Relaxed structures: Zr5Ru4Co

Hydrostatic pressure was applied to Zr5Ru4Co. The atoms and the lattice relaxed at each pressure.

Zr5Ru4Co (P4/mmm), relaxed in r2SCAN (VASP):
{"group": "P4/mmm", "cell": {"a": 3.254, "c": 16.086}, "sites": [["Co", "1d", 0.5, 0.5, 0.5], ["Ru", "2h", 0.5, 0.5, 0.1015], ["Ru", "2h", 0.5, 0.5, 0.3043], ["Zr", "1a", 0, 0, 0], ["Zr", "2g", 0, 0, 0.2025], ["Zr", "2g", 0, 0, 0.4045]]}

Zr5Ru4Co (P4/mmm), at 3 GPa, relaxed in r2SCAN (VASP):
{"group": "P4/mmm", "cell": {"a": 3.237, "c": 15.998}, "sites": [["Co", "1d", 0.5, 0.5, 0.5], ["Ru", "2h", 0.5, 0.5, 0.1016], ["Ru", "2h", 0.5, 0.5, 0.3044], ["Zr", "1a", 0, 0, 0], ["Zr", "2g", 0, 0, 0.2026], ["Zr", "2g", 0, 0, 0.4046]]}

Zr5Ru4Co (P4/mmm), at 3 GPa, relaxed in PBEsol (VASP):
{"group": "P4/mmm", "cell": {"a": 3.211, "c": 15.857}, "sites": [["Co", "1d", 0.5, 0.5, 0.5], ["Ru", "2h", 0.5, 0.5, 0.1015], ["Ru", "2h", 0.5, 0.5, 0.3042], ["Zr", "1a", 0, 0, 0], ["Zr", "2g", 0, 0, 0.2027], ["Zr", "2g", 0, 0, 0.4047]]}

Zr5Ru4Co (P4/mmm), at 6 GPa, relaxed in r2SCAN (VASP):
{"group": "P4/mmm", "cell": {"a": 3.222, "c": 15.915}, "sites": [["Co", "1d", 0.5, 0.5, 0.5], ["Ru", "2h", 0.5, 0.5, 0.1016], ["Ru", "2h", 0.5, 0.5, 0.3046], ["Zr", "1a", 0, 0, 0], ["Zr", "2g", 0, 0, 0.2027], ["Zr", "2g", 0, 0, 0.4048]]}

Zr5Ru4Co (P4/mmm), at 6 GPa, relaxed in PBEsol (VASP):
{"group": "P4/mmm", "cell": {"a": 3.196, "c": 15.775}, "sites": [["Co", "1d", 0.5, 0.5, 0.5], ["Ru", "2h", 0.5, 0.5, 0.1015], ["Ru", "2h", 0.5, 0.5, 0.3044], ["Zr", "1a", 0, 0, 0], ["Zr", "2g", 0, 0, 0.2028], ["Zr", "2g", 0, 0, 0.4048]]}

Zr5Ru4Co (P4/mmm), at 9 GPa, relaxed in r2SCAN (VASP):
{"group": "P4/mmm", "cell": {"a": 3.207, "c": 15.838}, "sites": [["Co", "1d", 0.5, 0.5, 0.5], ["Ru", "2h", 0.5, 0.5, 0.1016], ["Ru", "2h", 0.5, 0.5, 0.3047], ["Zr", "1a", 0, 0, 0], ["Zr", "2g", 0, 0, 0.2028], ["Zr", "2g", 0, 0, 0.405]]}

Zr5Ru4Co (P4/mmm), at 9 GPa, relaxed in PBEsol (VASP):
{"group": "P4/mmm", "cell": {"a": 3.182, "c": 15.697}, "sites": [["Co", "1d", 0.5, 0.5, 0.5], ["Ru", "2h", 0.5, 0.5, 0.1015], ["Ru", "2h", 0.5, 0.5, 0.3045], ["Zr", "1a", 0, 0, 0], ["Zr", "2g", 0, 0, 0.2029], ["Zr", "2g", 0, 0, 0.405]]}

Zr5Ru4Co (P4/mmm), at 12 GPa, relaxed in r2SCAN (VASP):
{"group": "P4/mmm", "cell": {"a": 3.194, "c": 15.765}, "sites": [["Co", "1d", 0.5, 0.5, 0.5], ["Ru", "2h", 0.5, 0.5, 0.1017], ["Ru", "2h", 0.5, 0.5, 0.3048], ["Zr", "1a", 0, 0, 0], ["Zr", "2g", 0, 0, 0.2029], ["Zr", "2g", 0, 0, 0.4051]]}

Zr5Ru4Co (P4/mmm), at 12 GPa, relaxed in PBEsol (VASP):
{"group": "P4/mmm", "cell": {"a": 3.169, "c": 15.624}, "sites": [["Co", "1d", 0.5, 0.5, 0.5], ["Ru", "2h", 0.5, 0.5, 0.1016], ["Ru", "2h", 0.5, 0.5, 0.3046], ["Zr", "1a", 0, 0, 0], ["Zr", "2g", 0, 0, 0.2029], ["Zr", "2g", 0, 0, 0.4051]]}
